Relaxed structures: FeCoPt2

The crystal structure of FeCoPt2 was changed from Cmmm to R3m or P4/mmm. The composition was held, and the atoms and the lattice relaxed within each structure's symmetry.

FeCoPt2 (R3m), spin-polarized, unstable to distortion according to a learned potential, relaxed in PBEsol:
{"group": "R3m", "cell": {"a": 2.695, "c": 25.379}, "sites": [["Co", "3a", 0, 0, 0.9942], ["Fe", "3a", 0, 0, 0.2556], ["Pt", "3a", 0, 0, 0.5061], ["Pt", "3a", 0, 0, 0.7441]]}

FeCoPt2 (P4/mmm), spin-polarized, unstable to distortion according to a learned potential, relaxed in PBEsol:
{"group": "P4/mmm", "cell": {"a": 2.67, "c": 7.409}, "sites": [["Co", "1a", 0, 0, 0], ["Fe", "1b", 0, 0, 0.5], ["Pt", "2h", 0.5, 0.5, 0.2475]]}
